Relaxed structures: Cu3Si

One point defect at a time was put into Cu3Si: Si vacancy; Cu vacancy (site 2 of 3); C interstitial. The perfect cell has 32 atoms. Its lattice was held, and the atoms relaxed.

A neutral Si vacancy in Cu3Si (C2/m), 32-atom cell, relaxed in r2SCAN:
31
Lattice="0.001 -7.2074 0.0019 7.2074 -0.001 -0.0019 -1.804 1.8002 7.1533" pbc="T T T"
Cu 0.005 -5.406 0.014
Cu 3.599 -5.411 0.032
Cu 1.803 -3.608 0.013
Cu 1.806 0.005 0.031
Cu 0 -3.604 1.742
Cu 3.605 -3.601 1.75
Si 5.402 -1.799 1.72
Cu -0.004 -0.001 1.749
Si 1.814 -5.418 1.849
Si 5.394 -5.416 1.841
Si 1.811 -1.791 1.841
Cu 3.604 -0.002 1.826
Cu 5.411 -3.6 3.539
Cu -0.006 -1.809 3.54
Cu 0.001 -5.399 3.563
Cu 3.602 -5.397 3.613
Cu 1.794 -3.606 3.562
Cu 3.611 -1.815 3.588
Cu 1.791 0 3.612
Cu 5.417 -0.01 3.587
Si -0.002 -3.604 5.337
Si 3.604 -3.603 5.333
Si -0.004 -0.003 5.333
Cu 1.776 -5.382 5.399
Cu 5.427 -5.387 5.39
Cu 1.779 -1.825 5.391
Cu 5.429 -1.829 5.379
Cu 3.596 -5.392 7.144
Cu 3.603 -1.818 7.124
Cu -1.79 -0.003 7.125
Cu 1.784 0.004 7.144

A neutral Si vacancy in Cu3Si (C2/m), 32-atom cell, relaxed in PBEsol:
31
Lattice="0.0007 -7.1852 0.0028 7.1852 -0.0007 -0.0028 -1.7993 1.7937 7.1448" pbc="T T T"
Cu 0.004 -5.39 0.013
Cu 3.589 -5.393 0.031
Cu 1.797 -3.596 0.012
Cu 1.8 0.004 0.029
Cu 0 -3.593 1.741
Si 5.384 -1.793 1.728
Si 1.807 -5.401 1.846
Si 5.378 -5.398 1.831
Cu 3.593 -3.59 1.75
Si 1.804 -1.787 1.831
Cu -0.004 -0.001 1.75
Cu 3.593 -0.002 1.82
Cu 5.394 -3.59 3.536
Cu -0.006 -1.803 3.538
Cu 0 -5.384 3.56
Cu 3.591 -5.384 3.61
Cu 1.789 -3.595 3.559
Cu 3.598 -1.807 3.587
Cu 1.789 -0.001 3.609
Cu 5.397 -0.008 3.585
Si -0.003 -3.594 5.335
Si 3.592 -3.593 5.329
Si -0.004 -0.003 5.329
Cu 1.773 -5.37 5.393
Cu 5.405 -5.375 5.383
Cu 1.777 -1.817 5.383
Cu 5.407 -1.819 5.371
Cu 3.585 -5.382 7.133
Cu 3.591 -1.807 7.114
Cu -1.792 -0.004 7.116
Cu 1.784 0.003 7.132

A neutral Cu vacancy (site 2 of 3) in Cu3Si (C2/m), 32-atom cell, relaxed in r2SCAN:
31
Lattice="0.001 -7.2074 0.0019 7.2074 -0.001 -0.0019 -1.804 1.8002 7.1533" pbc="T T T"
Cu 0.004 -5.406 0.023
Cu 3.6 -5.407 0.024
Cu 1.803 -3.6 0
Cu 0.004 -1.801 0.001
Cu 3.6 -1.801 0.011
Si 1.811 -5.408 1.845
Si 5.399 -5.404 1.824
Cu 0 -3.601 1.773
Cu 3.603 -3.644 1.792
Si 1.812 -1.801 1.822
Si 5.395 -1.806 1.805
Cu -0.002 -0.004 1.762
Cu 3.604 0.036 1.781
Cu 0 -5.406 3.589
Cu 1.825 -3.627 3.588
Cu 5.385 -3.626 3.576
Cu -0.001 -1.803 3.577
Cu 3.603 -1.803 3.565
Cu 1.822 0.02 3.576
Cu 5.383 0.021 3.565
Si -0.004 -3.616 5.348
Si 3.606 -3.613 5.329
Si 0 0.009 5.331
Si 3.601 0.007 5.309
Cu 1.838 -5.406 5.372
Cu 5.366 -5.408 5.361
Cu 1.797 -1.805 5.391
Cu 5.407 -1.804 5.38
Cu 3.602 -5.412 7.13
Cu 3.602 -1.8 7.131
Cu -0.001 1.796 7.141

A neutral Cu vacancy (site 2 of 3) in Cu3Si (C2/m), 32-atom cell, relaxed in PBEsol:
31
Lattice="0.0007 -7.1852 0.0028 7.1852 -0.0007 -0.0028 -1.7993 1.7937 7.1448" pbc="T T T"
Cu 0.004 -5.389 0.025
Cu 3.59 -5.39 0.022
Cu 1.797 -3.59 0
Cu 0.003 -1.796 0.001
Cu 3.589 -1.796 0.011
Si 1.812 -5.391 1.848
Si 5.375 -5.386 1.828
Cu -0.001 -3.592 1.773
Cu 3.592 -3.633 1.791
Si 1.804 -1.796 1.818
Si 5.379 -1.801 1.802
Cu -0.002 -0.002 1.763
Cu 3.592 0.037 1.78
Cu -0.001 -5.39 3.587
Cu 1.819 -3.617 3.583
Cu 5.367 -3.616 3.572
Cu -0.001 -1.798 3.573
Cu 3.591 -1.798 3.559
Cu 1.817 0.02 3.572
Cu 5.366 0.022 3.56
Si -0.005 -3.604 5.343
Si 3.595 -3.61 5.317
Si -0.001 0.006 5.327
Si 3.59 0.014 5.297
Cu 1.832 -5.391 5.365
Cu 5.348 -5.392 5.354
Cu 1.793 -1.8 5.382
Cu 5.388 -1.8 5.372
Cu 3.59 -5.396 7.125
Cu 3.59 -1.796 7.121
Cu -0.002 1.79 7.132

A neutral C interstitial in Cu3Si (C2/m), 32-atom cell, relaxed in r2SCAN:
{"group": "P-1", "cell": {"a": 7.207, "b": 7.207, "c": 7.594, "alpha": 76.3, "beta": 76.24, "gamma": 89.98}, "sites": [["C", "1d", 0.5, 0, 0], ["Cu", "2i", 0.0002, 0.7413, 0.9996], ["Cu", "2i", 0.1249, 0.3751, 0.5], ["Cu", "2i", 0.126, 0.8768, 0.492], ["Cu", "2i", 0.1837, 0.6837, 0.2492], ["Cu", "2i", 0.184, 0.1916, 0.2493], ["Cu", "2i", 0.2231, 0.9997, 0.9994], ["Cu", "2i", 0.2413, 0.5002, 0.9995], ["Cu", "2i", 0.3084, 0.316, 0.7506], ["Cu", "2i", 0.309, 0.809, 0.7477], ["Cu", "2i", 0.374, 0.126, 0.4999], ["Cu", "2i", 0.3767, 0.626, 0.492], ["Cu", "2i", 0.4997, 0.7231, 0.9996], ["Si", "2i", 0.0648, 0.5648, 0.7422], ["Si", "2i", 0.0652, 0.0633, 0.7421], ["Si", "2i", 0.4353, 0.9352, 0.2631], ["Si", "2i", 0.4368, 0.4347, 0.2579]]}

A neutral C interstitial in Cu3Si (C2/m), 32-atom cell, relaxed in PBEsol:
{"group": "P-1", "cell": {"a": 7.185, "b": 7.185, "c": 7.583, "alpha": 76.34, "beta": 76.25, "gamma": 89.99}, "sites": [["C", "1d", 0.5, 0, 0], ["Cu", "2i", 0.0001, 0.7416, 0.9997], ["Cu", "2i", 0.1248, 0.3752, 0.4999], ["Cu", "2i", 0.1255, 0.8766, 0.4928], ["Cu", "2i", 0.1841, 0.6841, 0.2493], ["Cu", "2i", 0.1844, 0.1912, 0.2491], ["Cu", "2i", 0.2247, 0.9997, 0.9994], ["Cu", "2i", 0.2417, 0.5001, 0.9996], ["Cu", "2i", 0.3088, 0.3156, 0.7507], ["Cu", "2i", 0.3093, 0.8093, 0.7479], ["Cu", "2i", 0.3737, 0.1263, 0.4999], ["Cu", "2i", 0.3765, 0.6255, 0.4928], ["Cu", "2i", 0.4996, 0.7246, 0.9996], ["Si", "2i", 0.0646, 0.5647, 0.7426], ["Si", "2i", 0.0649, 0.0632, 0.7429], ["Si", "2i", 0.4347, 0.9346, 0.2649], ["Si", "2i", 0.4369, 0.435, 0.2571]]}
